Relaxed structures: In3GaAs3Sb

One point defect at a time was put into In3GaAs3Sb: In vacancy (next to 3 As and 1 Sb); Sb vacancy; As-on-Sb antisite. The perfect cell has 32 atoms. Its lattice was held, and the atoms relaxed.

In3GaAs3Sb (Pmm2), relaxed in r2SCAN:
{"group": "Pmm2", "cell": {"a": 4.314, "b": 8.678, "c": 6.094}, "sites": [["As", "1c", 0.5, 0, 0.4721], ["As", "2g", 0, 0.2304, 0.0108], ["Ga", "1a", 0, 0, 0.2538], ["In", "1b", 0, 0.5, 0.2252], ["In", "2h", 0.5, 0.2282, 0.7577], ["Sb", "1d", 0.5, 0.5, 0.5119]]}

In3GaAs3Sb (Pmm2), relaxed in HSE06:
{"group": "Pmm2", "cell": {"a": 4.331, "b": 8.632, "c": 6.062}, "sites": [["As", "1c", 0.5, 0, 0.4723], ["As", "2g", 0, 0.2312, 0.0093], ["Ga", "1a", 0, 0, 0.2536], ["In", "1b", 0, 0.5, 0.2285], ["In", "2h", 0.5, 0.229, 0.7584], ["Sb", "1d", 0.5, 0.5, 0.5102]]}

In3GaAs3Sb (Pmm2), relaxed in HSE12:
{"group": "Pmm2", "cell": {"a": 4.317, "b": 8.613, "c": 6.058}, "sites": [["As", "1c", 0.5, 0, 0.4727], ["As", "2g", 0, 0.2312, 0.0093], ["Ga", "1a", 0, 0, 0.2538], ["In", "1b", 0, 0.5, 0.228], ["In", "2h", 0.5, 0.2292, 0.7584], ["Sb", "1d", 0.5, 0.5, 0.51]]}

A neutral In vacancy (next to 3 As and 1 Sb) in In3GaAs3Sb (Pmm2), 32-atom cell, relaxed in r2SCAN:
31
Lattice="-8.6274 0 -6.0943 8.6274 0 -6.0943 0 -8.6779 -6.0943" pbc="T T T"
As 2.157 -8.586 -15.034
In 0.655 -4.443 -13.578
As -4.363 -6.742 -12.22
As 0.006 -6.711 -12.181
As 4.308 -6.711 -12.181
As 0.009 -2.124 -12.207
In 2.157 -6.831 -10.652
In -2.202 -6.726 -10.675
In 6.516 -6.726 -10.675
In 2.157 -1.934 -10.653
In -6.471 -6.4 -10.556
In -2.171 -2.113 -10.639
Sb 2.157 -4.389 -9.185
Sb -2.515 -4.422 -9.072
Sb 6.828 -4.422 -9.072
As -2.128 -0.074 -8.933
Ga -4.293 -0.128 -7.584
Ga 0.043 -0.005 -7.576
Ga 4.271 -0.005 -7.576
In -4.968 -4.443 -7.484
In -0.126 -4.447 -7.501
In 4.439 -4.447 -7.501
As 0.05 -6.742 -6.126
As -4.323 -2.124 -6.112
As 0.036 -2.079 -6.142
As 4.278 -2.079 -6.142
Sb 2.157 -2.45 -4.511
In -2.143 -2.113 -4.545
As 2.157 -0.212 -2.886
As -2.185 -0.074 -2.839
Ga -0.021 -0.128 -1.49

A neutral In vacancy (next to 3 As and 1 Sb) in In3GaAs3Sb (Pmm2), 32-atom cell, relaxed in PBEsol:
31
Lattice="-8.6003 0 -6.0638 8.6003 0 -6.0638 0 -8.6453 -6.0638" pbc="T T T"
As 2.15 -8.551 -14.96
In 0.659 -4.424 -13.545
As 0.008 -2.13 -12.155
As -4.358 -6.712 -12.148
As 0.005 -6.669 -12.131
As 4.296 -6.669 -12.131
In 2.15 -6.806 -10.608
In -2.194 -6.698 -10.622
In 6.494 -6.698 -10.622
In -2.166 -2.108 -10.588
In 2.15 -1.927 -10.609
In -6.45 -6.36 -10.481
Sb 2.15 -4.373 -9.141
Sb -2.499 -4.404 -9.021
Sb 6.799 -4.404 -9.021
As -2.125 -0.073 -8.886
In -4.959 -4.424 -7.481
In -0.118 -4.426 -7.451
In 4.419 -4.426 -7.451
Ga -4.288 -0.129 -7.549
Ga 0.04 -0.006 -7.538
Ga 4.26 -0.006 -7.538
As 0.058 -6.712 -6.084
As -4.308 -2.13 -6.091
As 0.042 -2.075 -6.101
As 4.258 -2.075 -6.101
Sb 2.15 -2.473 -4.455
In -2.134 -2.108 -4.524
As 2.15 -0.216 -2.873
As -2.175 -0.073 -2.822
Ga -0.012 -0.129 -1.485

A neutral In vacancy (next to 3 As and 1 Sb) in In3GaAs3Sb (Pmm2), 32-atom cell, relaxed in HSE06:
31
Lattice="-8.6614 0 -6.0616 8.6614 0 -6.0616 0 -8.6322 -6.0616" pbc="T T T"
As 2.165 -8.54 -14.956
In 0.659 -4.42 -13.512
As -4.376 -6.697 -12.146
As 0.009 -6.666 -12.11
As 4.322 -6.666 -12.11
As 0.012 -2.123 -12.135
In 2.165 -6.792 -10.599
In -2.206 -6.681 -10.619
In 6.536 -6.681 -10.619
In -2.177 -2.112 -10.586
In 2.165 -1.935 -10.598
In -6.496 -6.368 -10.509
Sb 2.165 -4.37 -9.125
Sb -2.522 -4.399 -9.011
Sb 6.853 -4.399 -9.011
As -2.137 -0.074 -8.892
In -4.99 -4.42 -7.45
In -0.124 -4.418 -7.465
In 4.455 -4.418 -7.465
Ga -4.31 -0.13 -7.549
Ga 0.041 -0.002 -7.542
Ga 4.29 -0.002 -7.542
As 0.045 -6.697 -6.084
As -4.343 -2.123 -6.074
As 0.036 -2.07 -6.101
As 4.294 -2.07 -6.101
Sb 2.165 -2.443 -4.491
In -2.154 -2.112 -4.524
As 2.165 -0.22 -2.876
As -2.194 -0.074 -2.83
Ga -0.021 -0.13 -1.487

A neutral Sb vacancy in In3GaAs3Sb (Pmm2), 32-atom cell, spin-polarized, relaxed in r2SCAN:
{"group": "Fmm2", "cell": {"a": 17.255, "b": 17.356, "c": 12.189}, "sites": [["As", "8b", 0.25, 0.25, 0.3878], ["As", "8c", 0, 0.24, 0.8905], ["As", "16e", 0.1238, 0.1323, 0.1223], ["As", "16e", 0.1265, 0.1334, 0.616], ["Ga", "16e", 0.1255, 0.2467, 0.0005], ["In", "8c", 0, 0.1271, 0.7399], ["In", "8c", 0, 0.1422, 0.2498], ["In", "8d", 0.0869, 0, 0.0094], ["In", "8d", 0.1337, 0, 0.504], ["In", "16e", 0.2494, 0.1325, 0.7476], ["Sb", "4a", 0, 0, 0.3686], ["Sb", "8d", 0.228, 0, 0.877]]}

A neutral Sb vacancy in In3GaAs3Sb (Pmm2), 32-atom cell, spin-polarized, relaxed in PBEsol:
{"group": "Fmm2", "cell": {"a": 17.201, "b": 17.291, "c": 12.128}, "sites": [["As", "8b", 0.25, 0.25, 0.3877], ["As", "8c", 0, 0.241, 0.8913], ["As", "16e", 0.1238, 0.1315, 0.1211], ["As", "16e", 0.1261, 0.133, 0.6172], ["Ga", "16e", 0.1255, 0.247, 0.0006], ["In", "8c", 0, 0.127, 0.7428], ["In", "8c", 0, 0.1421, 0.2488], ["In", "8d", 0.0864, 0, 0.0061], ["In", "8d", 0.1331, 0, 0.5046], ["In", "16e", 0.2497, 0.1322, 0.7475], ["Sb", "4a", 0, 0, 0.3678], ["Sb", "8d", 0.2286, 0, 0.8775]]}

A neutral As-on-Sb antisite in In3GaAs3Sb (Pmm2), 32-atom cell, relaxed in r2SCAN:
{"group": "Fmm2", "cell": {"a": 17.255, "b": 17.356, "c": 12.189}, "sites": [["As", "4a", 0, 0, 0.87], ["As", "8b", 0.25, 0.25, 0.389], ["As", "8c", 0, 0.2482, 0.8886], ["As", "16e", 0.124, 0.1337, 0.1178], ["As", "16e", 0.1241, 0.1339, 0.6216], ["Ga", "16e", 0.1243, 0.2497, 0.4992], ["In", "8c", 0, 0.1294, 0.7523], ["In", "8c", 0, 0.1368, 0.2462], ["In", "8d", 0.1194, 0, 0.0051], ["In", "8d", 0.126, 0, 0.5125], ["In", "16e", 0.2493, 0.1355, 0.2452], ["Sb", "4a", 0, 0, 0.3694], ["Sb", "8d", 0.2486, 0, 0.8688]]}

A neutral As-on-Sb antisite in In3GaAs3Sb (Pmm2), 32-atom cell, relaxed in PBEsol:
{"group": "Fmm2", "cell": {"a": 17.201, "b": 17.291, "c": 12.128}, "sites": [["As", "4a", 0, 0, 0.8701], ["As", "8b", 0.25, 0.25, 0.3892], ["As", "8c", 0, 0.2482, 0.8887], ["As", "16e", 0.124, 0.1335, 0.1179], ["As", "16e", 0.1241, 0.1338, 0.6217], ["Ga", "16e", 0.1243, 0.2497, 0.499], ["In", "8c", 0, 0.1293, 0.7523], ["In", "8c", 0, 0.1368, 0.2462], ["In", "8d", 0.1195, 0, 0.0052], ["In", "8d", 0.126, 0, 0.5126], ["In", "16e", 0.2493, 0.1356, 0.2452], ["Sb", "4a", 0, 0, 0.3694], ["Sb", "8d", 0.2487, 0, 0.8687]]}

A neutral As-on-Sb antisite in In3GaAs3Sb (Pmm2), 32-atom cell, relaxed in HSE06:
{"group": "Fmm2", "cell": {"a": 17.264, "b": 17.323, "c": 12.123}, "sites": [["As", "4a", 0, 0, 0.3794], ["As", "8b", 0.25, 0.25, 0.3612], ["As", "8d", 0.2483, 0, 0.3615], ["As", "16e", 0.1333, 0.1241, 0.1314], ["As", "16e", 0.1336, 0.1242, 0.6278], ["Ga", "16e", 0.2498, 0.1243, 0.7508], ["In", "8c", 0, 0.1196, 0.246], ["In", "8c", 0, 0.126, 0.739], ["In", "8d", 0.1293, 0, 0.4982], ["In", "8d", 0.1364, 0, 0.0041], ["In", "16e", 0.1351, 0.2494, 0.0051], ["Sb", "4a", 0, 0, 0.8799], ["Sb", "8c", 0, 0.2485, 0.3804]]}

A neutral As-on-Sb antisite in In3GaAs3Sb (Pmm2), 32-atom cell, relaxed in HSE12:
{"group": "Fmm2", "cell": {"a": 17.227, "b": 17.268, "c": 12.116}, "sites": [["As", "4a", 0, 0, 0.3793], ["As", "8b", 0.25, 0.25, 0.3614], ["As", "8d", 0.2483, 0, 0.3616], ["As", "16e", 0.1333, 0.1241, 0.1314], ["As", "16e", 0.1336, 0.1242, 0.6278], ["Ga", "16e", 0.2497, 0.1243, 0.7509], ["In", "8c", 0, 0.1196, 0.2457], ["In", "8c", 0, 0.126, 0.7387], ["In", "8d", 0.1292, 0, 0.4981], ["In", "8d", 0.1363, 0, 0.0041], ["In", "16e", 0.135, 0.2494, 0.0051], ["Sb", "4a", 0, 0, 0.8797], ["Sb", "8c", 0, 0.2485, 0.3803]]}
